Computed properties of NbRuN (P4/nmm)

NbRuN was modelled from TaRuN (P4/nmm; itself made from TaMoN by substitution) by replacing Ta by Nb.

r2SCAN: meta-GGA DFT (our DFT code), gave the structure
PBEsol: plane-wave DFT (our DFT code), relaxed for itself

Computing times, on virtual CPUs of a shared Intel Xeon (Granite Rapids) server
Method | k-points | One run
r2SCAN (our DFT code) | 12×12×5 | 51 s on 1 CPU
PBEsol (our DFT code) | 12×12×5 | 29 s on 1 CPU
TPSS (VASP) | 12×12×5 | not given
One run is the wall time to compute the 6-atom cell from scratch, at fixed geometry with those k-points, plus any analysis of its bands, orbitals and charges, which differs between methods.

The plasma energy is the unscreened one, from the bands' slopes on the Fermi surface, which was sampled on a fine grid of its own, and not on the k-mesh. It is not the plasmon's energy, which is shifted by transitions between bands. Among metals that have been measured, Drude fits to optical data mostly come within 10% of such values for simple and noble metals. They are up to about 40% lower for transition metals and their compounds, and lower still for strongly correlated ones. The mean over directions is a root mean square, and can be far from the value in any one direction: here the values in the basal plane and along c differ by a factor of up to 3.1. The product ρλ of resistivity and mean free path follows from the Fermi surface alone, which was sampled on a fine grid of its own, and not on the k-mesh. It assumes one mean free path λ for all electrons, and gives neither ρ nor λ by itself. The smaller it is, the less resistivity a thin film's or wire's surfaces add. As a guide to real films it is rough: among metals that have been measured, fits to resistivity against thickness match it for some, and are larger for most, at times tenfold. The mean over directions is a harmonic one, and can be far from the value in any one direction: here the values in the basal plane and along c differ by a factor of up to 6.1.

The crystal is tetragonal (P4/nmm). Its primitive cell in extended XYZ format, in Å:
6
Lattice="3.02 0 0 0 3.02 0 0 0 7.8796" pbc="T T T"
N 0 1.51 2.97
N 1.51 0 4.91
Ru 1.51 0 6.985
Ru 0 1.51 0.895
Nb 0 1.51 5.232
Nb 1.51 0 2.648

Formation energy (eV/atom): r2SCAN gives −0.693, PBEsol gives −0.690
Volume per atom (Å³): r2SCAN gives 11.98, PBEsol gives 11.76
Drude plasma energy (mean over directions), in eV: r2SCAN gives 5.18, PBEsol gives 5.45
Resistivity times mean free path, ρλ (mean over directions), in 10⁻¹⁶ Ω m²: r2SCAN gives 9.90, PBEsol gives 8.13

It has no band gap in r2SCAN, and the states at the Fermi level are mainly Ru d and Nb d.

At 0 K, PBEsol finds an imaginary vibration in a supercell of 108 atoms, which may only come from too few k-points.